Relaxed structures from a DFT study of Ca on Hf's site in HfO2 (Pca21)

They can include metastable forms and reference structures, such as a clean host or a free molecule. Learned potentials proposed many of the starting structures, and made any amorphous part.

A periodic cell (CaHf31O64, charge -1, net moment 1 μB), relaxed in HSE06:
96
Lattice="10.4923 0 0 5.2462 -10.0601 0 5.2462 0 -10.1175" pbc="T T T"
Ca 10.668 -8.939 -10.056
Hf 15.902 -8.896 -10.11
Hf 13.287 -6.229 -10.108
Hf 18.461 -6.122 -10.093
Hf 10.645 -3.845 -10.115
Hf 15.882 -3.841 -10.086
Hf 13.284 -1.171 -10.108
O 14.52 -9.87 -8.864
O 11.896 -5.234 -8.857
O 9.265 -4.849 -8.87
O 11.858 -0.212 -8.869
O 19.659 -9.955 -8.787
O 17.127 -5.213 -8.822
O 14.529 -4.866 -8.842
O 6.695 -0.277 -8.77
O 16.461 -7.894 -8.311
O 8.591 -7.204 -8.328
O 13.841 -7.225 -8.308
O 5.935 -2.88 -8.273
O 11.195 -2.878 -8.302
O 8.595 -2.193 -8.297
O 13.833 -2.241 -8.326
O 11.243 -7.874 -8.084
Hf 12.922 -8.902 -7.566
Hf 18.206 -8.908 -7.614
Hf 10.316 -6.215 -7.566
Hf 15.564 -6.22 -7.574
Hf 12.941 -3.875 -7.586
Hf 7.696 -3.84 -7.572
Hf 5.07 -1.159 -7.589
Hf 10.316 -1.18 -7.601
O 11.726 -0.2 -6.35
O 9.094 -9.85 -6.292
O 14.351 -9.88 -6.331
O 6.457 -5.217 -6.314
O 11.71 -5.233 -6.299
O 9.081 -4.833 -6.318
O 14.326 -4.847 -6.328
O 6.458 -0.201 -6.282
O 7.174 -7.886 -5.794
O 15.04 -7.186 -5.76
O 7.168 -2.854 -5.773
O 12.414 -2.867 -5.766
O 4.533 -2.162 -5.776
O 9.795 -2.169 -5.775
O 12.462 -7.938 -5.664
O 9.8 -7.176 -5.737
Hf 15.927 -8.892 -5.081
Hf 8.049 -6.215 -5.053
Hf 5.417 -3.834 -5.078
Hf 8.05 -1.165 -5.055
Hf 13.285 -1.165 -5.052
Hf 10.665 -8.883 -5.043
Hf 13.278 -6.204 -5.046
Hf 10.663 -3.848 -5.043
O 9.281 -9.878 -3.783
O 14.526 -9.854 -3.814
O 6.666 -5.197 -3.804
O 11.903 -5.219 -3.771
O 9.278 -4.834 -3.789
O 14.516 -4.814 -3.824
O 6.654 -0.207 -3.779
O 11.884 -0.166 -3.836
O 5.951 -7.867 -3.281
O 8.588 -7.203 -3.263
O 5.937 -2.86 -3.252
O 8.576 -2.182 -3.269
O 11.192 -7.899 -3.212
O 13.834 -7.18 -3.21
O 11.188 -2.855 -3.236
O 3.315 -2.158 -3.236
Hf 5.097 -6.147 -2.633
Hf 7.684 -8.888 -2.506
Hf 12.952 -8.906 -2.544
Hf 10.31 -6.208 -2.524
Hf 7.698 -3.835 -2.525
Hf 12.927 -3.829 -2.506
Hf 5.074 -1.162 -2.516
Hf 10.328 -1.145 -2.509
O 14.263 -9.959 -1.329
O 9.116 -9.837 -1.258
O 6.396 -5.234 -1.26
O 9.049 -4.852 -1.262
O 3.824 -4.809 -1.277
O 1.335 -0.318 -1.337
O 6.446 -0.162 -1.262
O 11.681 -5.208 -1.248
O 7.231 -7.834 -0.8
O 4.482 -7.108 -0.801
O 12.522 -7.878 -0.711
O 9.856 -7.174 -0.696
O 1.928 -2.905 -0.66
O 7.149 -2.866 -0.731
O 4.539 -2.154 -0.716
O 9.79 -2.181 -0.718
Hf 2.775 -1.154 -0.006

A periodic cell (CaHf31O64, charge -1, net moment 1 μB), relaxed in HSE06:
96
Lattice="10.4923 0 0 5.2462 -10.0601 0 5.2462 0 -10.1175" pbc="T T T"
Ca 10.597 -8.897 -10.071
Hf 15.902 -8.906 -10.112
Hf 13.322 -6.059 -10.069
Hf 10.643 -3.84 -10.114
Hf 15.943 -3.843 -10.104
Hf 13.276 -1.179 -10.1
O 14.497 -9.861 -8.863
O 9.271 -4.839 -8.856
O 11.843 -0.21 -8.871
O 19.647 -9.954 -8.785
O 11.894 -5.199 -8.835
O 17.149 -5.23 -8.844
O 14.539 -4.831 -8.846
O 6.678 -0.255 -8.787
O 16.443 -7.907 -8.298
O 8.586 -7.216 -8.319
O 13.831 -7.187 -8.311
O 5.947 -2.879 -8.283
O 11.191 -2.864 -8.294
O 8.581 -2.188 -8.303
O 13.823 -2.223 -8.293
O 11.248 -7.865 -8.098
Hf 12.923 -8.885 -7.575
Hf 18.196 -8.917 -7.607
Hf 10.313 -6.214 -7.566
Hf 15.579 -6.218 -7.581
Hf 7.699 -3.859 -7.584
Hf 12.933 -3.852 -7.553
Hf 5.077 -1.158 -7.597
Hf 10.297 -1.174 -7.604
O 11.721 -0.206 -6.356
O 9.101 -9.858 -6.299
O 14.347 -9.876 -6.325
O 6.461 -5.229 -6.316
O 11.702 -5.23 -6.3
O 9.075 -4.837 -6.309
O 14.336 -4.846 -6.327
O 6.465 -0.203 -6.292
O 7.173 -7.906 -5.769
O 15.048 -7.193 -5.768
O 7.166 -2.867 -5.763
O 12.407 -2.879 -5.75
O 4.542 -2.177 -5.773
O 9.79 -2.171 -5.778
O 12.454 -7.933 -5.682
O 9.796 -7.181 -5.741
Hf 10.676 -8.88 -5.056
Hf 15.91 -8.901 -5.078
Hf 5.418 -3.864 -5.059
Hf 8.045 -1.172 -5.051
Hf 13.297 -1.184 -5.079
Hf 8.036 -6.217 -5.047
Hf 13.287 -6.205 -5.048
Hf 10.645 -3.857 -5.041
O 11.888 -0.198 -3.862
O 9.277 -9.887 -3.799
O 14.531 -9.864 -3.805
O 6.658 -5.21 -3.793
O 11.888 -5.227 -3.785
O 9.273 -4.85 -3.784
O 14.507 -4.832 -3.803
O 6.653 -0.201 -3.776
O 8.589 -7.217 -3.27
O 8.575 -2.185 -3.265
O 5.968 -7.9 -3.228
O 11.177 -7.905 -3.22
O 13.814 -7.194 -3.249
O 5.938 -2.866 -3.238
O 11.178 -2.865 -3.229
O 3.316 -2.157 -3.242
Hf 7.714 -8.959 -2.616
Hf 12.945 -8.895 -2.521
Hf 5.057 -6.203 -2.522
Hf 10.315 -6.208 -2.537
Hf 7.694 -3.849 -2.534
Hf 12.931 -3.844 -2.529
Hf 5.078 -1.177 -2.515
Hf 10.32 -1.152 -2.493
O 1.33 -0.266 -1.354
O 14.23 -9.977 -1.325
O 9.092 -9.823 -1.269
O 6.485 -5.225 -1.252
O 11.711 -5.24 -1.261
O 9.112 -4.803 -1.264
O 3.846 -4.749 -1.278
O 6.427 -0.185 -1.26
O 7.336 -7.805 -0.807
O 4.525 -7.066 -0.78
O 12.392 -7.889 -0.706
O 9.723 -7.202 -0.703
O 1.933 -2.884 -0.691
O 7.158 -2.874 -0.721
O 9.806 -2.166 -0.689
O 4.546 -2.131 -0.699
Hf 13.324 -6.198 -0.015
Hf 2.76 -1.139 -0.007

A periodic cell (CaHf31O64), relaxed in DD-RSH-CAM:
96
Lattice="10.4923 0 0 5.2462 -10.0601 0 5.2462 0 -10.1175" pbc="T T T"
Hf 15.878 -8.881 -10.108
Hf 13.316 -6.087 -10.076
Hf 10.645 -3.849 -10.102
Hf 15.885 -3.805 -10.08
Hf 8.007 -1.154 -10.111
Hf 13.251 -1.168 -10.087
Ca 10.571 -9.056 -9.96
Hf 18.387 -6.136 -10.019
O 14.522 -9.881 -8.863
O 9.248 -4.848 -8.851
O 11.839 -0.184 -8.864
O 11.883 -5.211 -8.848
O 17.118 -5.193 -8.806
O 14.522 -4.864 -8.838
O 19.619 -10.016 -8.72
O 6.701 -0.282 -8.749
O 16.484 -7.84 -8.365
O 8.656 -7.27 -8.44
O 13.831 -7.228 -8.363
O 5.944 -2.874 -8.271
O 11.198 -2.861 -8.324
O 13.831 -2.273 -8.325
O 8.599 -2.195 -8.316
O 11.249 -7.884 -8.061
Hf 18.194 -8.921 -7.605
Hf 10.317 -6.224 -7.555
Hf 15.546 -6.222 -7.553
Hf 10.302 -1.184 -7.591
Hf 12.919 -8.892 -7.548
Hf 12.921 -3.862 -7.545
Hf 7.705 -3.825 -7.547
Hf 5.066 -1.187 -7.548
O 11.712 -0.195 -6.353
O 9.076 -9.868 -6.266
O 14.335 -9.899 -6.327
O 6.432 -5.205 -6.314
O 11.682 -5.228 -6.282
O 9.054 -4.862 -6.305
O 14.301 -4.868 -6.31
O 6.445 -0.192 -6.272
O 7.15 -7.866 -5.862
O 9.767 -7.201 -5.759
O 15.011 -7.211 -5.797
O 12.385 -2.862 -5.773
O 7.153 -2.838 -5.777
O 4.508 -2.185 -5.778
O 9.774 -2.195 -5.789
O 12.45 -7.928 -5.659
Hf 15.908 -8.897 -5.097
Hf 5.41 -3.836 -5.07
Hf 13.279 -1.19 -5.051
Hf 10.662 -8.881 -5.037
Hf 8.032 -6.233 -5.05
Hf 13.276 -6.214 -5.005
Hf 10.65 -3.852 -5.016
Hf 8.041 -1.157 -5.038
O 9.263 -9.884 -3.769
O 14.542 -9.857 -3.808
O 6.671 -5.176 -3.816
O 9.278 -4.854 -3.775
O 14.527 -4.801 -3.795
O 6.65 -0.185 -3.771
O 11.89 -0.177 -3.848
O 11.915 -5.215 -3.747
O 6.027 -7.852 -3.396
O 8.579 -7.22 -3.261
O 5.959 -2.826 -3.28
O 8.604 -2.164 -3.276
O 11.198 -7.87 -3.227
O 13.907 -7.198 -3.201
O 11.213 -2.863 -3.216
O 3.316 -2.18 -3.244
Hf 5.193 -6.146 -2.65
Hf 7.677 -8.952 -2.593
Hf 12.95 -8.884 -2.535
Hf 10.296 -6.207 -2.516
Hf 12.944 -3.863 -2.482
Hf 7.703 -3.803 -2.526
Hf 5.07 -1.173 -2.511
Hf 10.319 -1.148 -2.496
O 14.218 -9.969 -1.317
O 6.475 -5.065 -1.315
O 1.324 -0.259 -1.341
O 6.394 -0.133 -1.258
O 9.054 -9.826 -1.242
O 11.644 -5.21 -1.219
O 3.836 -5.077 -1.248
O 9.078 -4.793 -1.244
O 6.884 -7.621 -0.874
O 5.502 -7.221 -0.883
O 4.494 -2.214 -0.765
O 12.489 -7.853 -0.731
O 9.681 -7.218 -0.742
O 1.94 -2.92 -0.663
O 7.132 -2.802 -0.744
O 9.798 -2.147 -0.703

A periodic cell (CaHf31O64, charge -1, net moment 1 μB), relaxed in DD-RSH-CAM:
96
Lattice="10.4923 0 0 5.2462 -10.0601 0 5.2462 0 -10.1175" pbc="T T T"
Ca 10.568 -8.896 -10.056
Hf 15.899 -8.879 -10.104
Hf 13.347 -6.066 -10.063
Hf 10.645 -3.842 -10.109
Hf 15.945 -3.839 -10.097
Hf 13.265 -1.183 -10.088
Hf 8.003 -1.138 -10.115
O 14.504 -9.868 -8.859
O 9.287 -4.85 -8.85
O 11.848 -0.197 -8.866
O 19.644 -9.973 -8.771
O 11.913 -5.187 -8.837
O 17.163 -5.215 -8.837
O 14.551 -4.847 -8.845
O 6.683 -0.246 -8.781
O 16.458 -7.893 -8.302
O 8.601 -7.23 -8.331
O 13.845 -7.208 -8.334
O 5.959 -2.868 -8.295
O 11.201 -2.852 -8.311
O 8.591 -2.197 -8.317
O 13.832 -2.24 -8.308
O 11.263 -7.851 -8.107
Hf 12.921 -8.886 -7.565
Hf 18.197 -8.918 -7.599
Hf 10.317 -6.218 -7.557
Hf 15.586 -6.22 -7.574
Hf 7.704 -3.855 -7.574
Hf 5.076 -1.164 -7.587
Hf 10.299 -1.176 -7.6
Hf 12.934 -3.852 -7.547
O 11.708 -0.193 -6.353
O 9.089 -9.871 -6.29
O 14.336 -9.889 -6.32
O 6.45 -5.218 -6.312
O 11.69 -5.218 -6.297
O 9.064 -4.851 -6.302
O 14.325 -4.861 -6.324
O 6.452 -0.192 -6.286
O 7.162 -7.896 -5.777
O 9.785 -7.194 -5.752
O 15.036 -7.206 -5.786
O 7.155 -2.855 -5.776
O 12.398 -2.868 -5.764
O 4.53 -2.191 -5.786
O 9.78 -2.184 -5.792
O 12.441 -7.922 -5.695
Hf 15.905 -8.899 -5.072
Hf 5.418 -3.86 -5.053
Hf 13.296 -1.191 -5.071
Hf 10.672 -8.878 -5.045
Hf 8.037 -6.222 -5.036
Hf 13.282 -6.209 -5.041
Hf 10.645 -3.854 -5.031
Hf 8.046 -1.177 -5.045
O 11.899 -0.187 -3.864
O 9.283 -9.896 -3.79
O 14.545 -9.879 -3.8
O 6.669 -5.196 -3.792
O 11.903 -5.213 -3.783
O 9.286 -4.866 -3.778
O 14.517 -4.84 -3.806
O 6.665 -0.192 -3.774
O 8.597 -7.229 -3.269
O 13.824 -7.209 -3.267
O 3.326 -2.166 -3.251
O 8.586 -2.201 -3.279
O 5.978 -7.888 -3.238
O 11.189 -7.894 -3.229
O 5.948 -2.852 -3.248
O 11.191 -2.853 -3.24
Hf 7.713 -8.966 -2.621
Hf 12.945 -8.893 -2.512
Hf 5.051 -6.2 -2.523
Hf 10.326 -6.214 -2.516
Hf 7.699 -3.85 -2.53
Hf 12.936 -3.842 -2.52
Hf 5.081 -1.176 -2.504
Hf 10.319 -1.161 -2.482
O 1.322 -0.259 -1.354
O 14.215 -9.996 -1.323
O 9.071 -9.813 -1.255
O 6.487 -5.234 -1.252
O 11.715 -5.219 -1.259
O 3.845 -4.754 -1.273
O 9.108 -4.804 -1.261
O 6.409 -0.166 -1.257
O 7.26 -7.801 -0.813
O 4.506 -7.071 -0.804
O 12.398 -7.882 -0.718
O 9.753 -7.184 -0.707
O 1.922 -2.869 -0.703
O 7.142 -2.864 -0.74
O 9.793 -2.178 -0.698
O 4.536 -2.136 -0.71
Hf 13.324 -6.199 -0.007

A periodic cell (CaHf31O64, charge -2), relaxed in DD-RSH-CAM:
96
Lattice="10.4923 0 0 5.2462 -10.0601 0 5.2462 0 -10.1175" pbc="T T T"
Ca 10.619 -8.856 -10.072
Hf 15.894 -8.883 -10.11
Hf 15.91 -3.862 -10.092
Hf 10.643 -3.844 -10.115
Hf 13.28 -1.175 -10.095
Hf 8.004 -1.143 -10.116
O 14.513 -9.882 -8.854
O 11.9 -5.218 -8.857
O 9.272 -4.848 -8.854
O 11.856 -0.205 -8.863
O 19.66 -9.962 -8.779
O 17.145 -5.22 -8.839
O 14.533 -4.863 -8.845
O 6.687 -0.255 -8.77
O 16.458 -7.899 -8.304
O 8.597 -7.223 -8.327
O 13.845 -7.226 -8.329
O 5.947 -2.874 -8.292
O 11.203 -2.866 -8.304
O 8.592 -2.201 -8.308
O 13.836 -2.242 -8.315
O 11.254 -7.858 -8.087
Hf 12.921 -8.895 -7.567
Hf 18.201 -8.915 -7.605
Hf 10.316 -6.213 -7.564
Hf 15.572 -6.216 -7.588
Hf 7.694 -3.859 -7.581
Hf 12.943 -3.876 -7.578
Hf 5.075 -1.162 -7.587
Hf 10.306 -1.182 -7.597
O 9.085 -9.868 -6.289
O 14.334 -9.896 -6.322
O 6.447 -5.214 -6.317
O 11.699 -5.219 -6.307
O 14.325 -4.857 -6.324
O 9.067 -4.848 -6.311
O 6.448 -0.193 -6.279
O 11.713 -0.193 -6.346
O 7.17 -7.885 -5.796
O 15.033 -7.209 -5.796
O 7.16 -2.853 -5.782
O 12.41 -2.862 -5.771
O 4.533 -2.18 -5.778
O 9.787 -2.182 -5.786
O 12.449 -7.925 -5.686
O 9.792 -7.187 -5.746
Hf 15.921 -8.892 -5.068
Hf 10.668 -8.879 -5.036
Hf 8.04 -6.215 -5.038
Hf 13.294 -6.212 -5.037
Hf 5.42 -3.854 -5.048
Hf 10.661 -3.851 -5.039
Hf 8.045 -1.176 -5.041
Hf 13.291 -1.173 -5.044
O 9.296 -9.892 -3.782
O 14.544 -9.874 -3.806
O 6.687 -5.183 -3.8
O 11.912 -5.207 -3.786
O 9.297 -4.85 -3.786
O 14.535 -4.849 -3.797
O 6.673 -0.184 -3.77
O 11.902 -0.162 -3.835
O 5.96 -7.865 -3.294
O 8.6 -7.212 -3.271
O 13.819 -7.204 -3.264
O 5.951 -2.841 -3.258
O 8.588 -2.193 -3.278
O 11.194 -7.891 -3.227
O 11.196 -2.847 -3.248
O 3.328 -2.168 -3.246
Hf 7.68 -8.884 -2.501
Hf 12.953 -8.89 -2.508
Hf 5.069 -6.21 -2.503
Hf 10.323 -6.208 -2.517
Hf 7.698 -3.846 -2.517
Hf 12.937 -3.837 -2.511
Hf 5.079 -1.163 -2.504
Hf 10.329 -1.152 -2.49
O 14.236 -9.99 -1.326
O 9.101 -9.842 -1.256
O 6.443 -5.17 -1.273
O 11.708 -5.213 -1.264
O 9.071 -4.849 -1.266
O 3.828 -4.748 -1.269
O 1.317 -0.288 -1.332
O 6.425 -0.167 -1.256
O 7.228 -7.805 -0.828
O 4.464 -7.067 -0.802
O 12.411 -7.9 -0.708
O 9.825 -7.171 -0.708
O 1.913 -2.88 -0.688
O 7.141 -2.843 -0.734
O 9.784 -2.2 -0.715
O 4.531 -2.144 -0.71
Hf 8.035 -6.215 0
Hf 13.307 -6.199 -0.01

A periodic cell (CaHf31O64, charge -1, net moment 1 μB), relaxed in DD-RSH-CAM:
96
Lattice="10.4923 0 0 5.2462 -10.0601 0 5.2462 0 -10.1175" pbc="T T T"
Hf 15.9 -8.892 -10.106
Hf 13.284 -6.23 -10.103
Hf 18.454 -6.134 -10.087
Hf 10.641 -3.848 -10.111
Hf 15.878 -3.837 -10.078
Hf 13.282 -1.169 -10.101
Ca 10.674 -8.95 -10.046
O 14.529 -9.883 -8.862
O 11.902 -5.222 -8.856
O 9.269 -4.862 -8.87
O 11.864 -0.201 -8.865
O 19.663 -9.97 -8.778
O 17.136 -5.204 -8.822
O 14.536 -4.875 -8.841
O 6.705 -0.272 -8.761
O 16.471 -7.882 -8.321
O 8.597 -7.212 -8.336
O 13.852 -7.232 -8.317
O 5.945 -2.872 -8.281
O 11.203 -2.87 -8.313
O 13.842 -2.251 -8.336
O 8.605 -2.201 -8.308
O 11.255 -7.864 -8.094
Hf 12.925 -8.898 -7.559
Hf 18.209 -8.907 -7.609
Hf 10.317 -6.218 -7.561
Hf 15.564 -6.219 -7.567
Hf 12.942 -3.874 -7.58
Hf 7.7 -3.837 -7.565
Hf 5.072 -1.162 -7.579
Hf 10.319 -1.181 -7.594
O 9.086 -9.861 -6.288
O 14.344 -9.89 -6.327
O 6.449 -5.204 -6.313
O 11.7 -5.223 -6.297
O 14.316 -4.858 -6.325
O 9.072 -4.844 -6.316
O 6.451 -0.189 -6.279
O 11.718 -0.187 -6.347
O 7.163 -7.877 -5.806
O 15.031 -7.193 -5.768
O 12.404 -2.857 -5.777
O 7.16 -2.844 -5.783
O 4.522 -2.17 -5.785
O 9.785 -2.178 -5.784
O 12.451 -7.929 -5.673
O 9.79 -7.186 -5.748
Hf 15.924 -8.891 -5.072
Hf 5.416 -3.827 -5.076
Hf 10.661 -8.882 -5.036
Hf 8.047 -6.217 -5.048
Hf 13.273 -6.206 -5.037
Hf 10.662 -3.846 -5.035
Hf 8.048 -1.165 -5.047
Hf 13.281 -1.166 -5.045
O 9.288 -9.89 -3.78
O 14.532 -9.864 -3.812
O 6.669 -5.188 -3.802
O 11.911 -5.207 -3.767
O 9.285 -4.844 -3.787
O 14.53 -4.823 -3.825
O 6.661 -0.194 -3.775
O 11.893 -0.154 -3.833
O 5.963 -7.853 -3.294
O 8.597 -7.21 -3.271
O 5.946 -2.853 -3.262
O 8.584 -2.188 -3.276
O 11.201 -7.889 -3.223
O 13.848 -7.184 -3.215
O 11.198 -2.846 -3.243
O 3.324 -2.169 -3.245
Hf 5.104 -6.144 -2.63
Hf 7.684 -8.885 -2.496
Hf 12.955 -8.898 -2.532
Hf 10.313 -6.208 -2.518
Hf 7.7 -3.832 -2.518
Hf 12.929 -3.83 -2.497
Hf 5.076 -1.165 -2.512
Hf 10.331 -1.143 -2.502
O 14.255 -9.968 -1.327
O 9.111 -9.849 -1.256
O 6.391 -5.218 -1.264
O 9.041 -4.86 -1.261
O 3.812 -4.83 -1.276
O 1.334 -0.312 -1.335
O 6.438 -0.153 -1.262
O 11.671 -5.198 -1.24
O 7.225 -7.823 -0.807
O 4.49 -7.126 -0.804
O 12.504 -7.875 -0.718
O 9.842 -7.181 -0.707
O 1.919 -2.899 -0.668
O 7.139 -2.855 -0.74
O 4.529 -2.166 -0.729
O 9.78 -2.189 -0.728
Hf 2.774 -1.156 0
